Relaxed structures: HfZrSe4

Films of HfZrSe4 with (11-20) faces were cut to different thicknesses. Each has the bulk's composition, and bare surfaces. The in-plane lattice was held at the bulk's, and all atoms relaxed.

The (11-20) surface of HfZrSe4 (R-3m), 5.0 Å film, relaxed in PBEsol (VASP):
12
Lattice="8.2539 -0.0104 0 -2.3164 6.1879 0 0 0 15.4765" pbc="T T F"
Se 0.73 1.504 6.245
Se 5.207 4.674 6.245
Se 4.812 1.523 6.257
Se 1.125 4.655 6.257
Zr -1.158 3.094 7.177
Hf 2.969 3.089 7.215
Hf 0 0 8.261
Zr 4.127 -0.005 8.299
Se 2.239 1.585 9.231
Se 6.41 1.556 9.219
Se -0.473 4.622 9.219
Se 3.699 4.593 9.231

The (11-20) surface of HfZrSe4 (R-3m), 7.4 Å film, relaxed in PBEsol (VASP):
18
Lattice="8.2539 -0.0104 0 -2.3164 6.1879 0 0 0 17.9529" pbc="T T F"
Se 0.759 1.361 6.312
Se 4.85 1.371 6.313
Se 1.087 4.806 6.313
Se 5.179 4.817 6.312
Zr -1.158 3.094 6.798
Hf 2.969 3.089 6.827
Hf 0 0 8.976
Zr 4.127 -0.005 8.976
Se 2.146 1.782 8.976
Se 6.308 1.752 8.976
Se -0.371 4.425 8.976
Se 3.791 4.395 8.976
Hf 2.969 3.089 11.126
Zr -1.158 3.094 11.155
Se 0.759 1.361 11.641
Se 4.85 1.371 11.64
Se 1.087 4.806 11.64
Se 5.179 4.817 11.641

The (11-20) surface of HfZrSe4 (R-3m), 9.9 Å film, relaxed in PBEsol (VASP):
24
Lattice="8.2539 -0.0104 0 -2.3164 6.1879 0 0 0 20.4294" pbc="T T F"
Se 0.72 1.507 5.651
Se 4.83 1.502 5.71
Se 1.108 4.675 5.71
Se 5.217 4.671 5.651
Zr -1.158 3.094 6.602
Hf 2.969 3.089 6.606
Hf 0 0 7.682
Zr 4.127 -0.005 7.77
Se 2.217 1.605 8.624
Se 3.72 4.573 8.624
Se 6.423 1.558 8.656
Se -0.486 4.62 8.656
Se 0.752 1.484 11.805
Se 4.799 1.521 11.773
Se 1.138 4.657 11.773
Se 5.186 4.693 11.805
Zr -1.158 3.094 12.66
Hf 2.969 3.089 12.747
Hf 0 0 13.824
Zr 4.127 -0.005 13.828
Se 6.393 1.576 14.72
Se -0.455 4.601 14.72
Se 2.249 1.582 14.779
Se 3.689 4.595 14.779
